Relaxed structures: Na2TaNbO6

In Na2TaNbO6, every Na atom was replaced by K or Ag. Each began in the structure of Na2TaNbO6, and the atoms and the lattice relaxed within its symmetry.

Ag2TaNbO6 (R3), held on the lattice of Na2TaNbO6, relaxed in PBEsol (VASP):
{"group": "R3", "cell": {"a": 5.492, "c": 13.653}, "sites": [["Ag", "3a", 0, 0, 0.2514], ["Ag", "3a", 0, 0, 0.751], ["Nb", "3a", 0, 0, 0.4969], ["O", "9b", 0.0017, 0.5711, 0.7546], ["O", "9b", 0.0023, 0.4302, 0.2544], ["Ta", "3a", 0, 0, 0.9972]]}
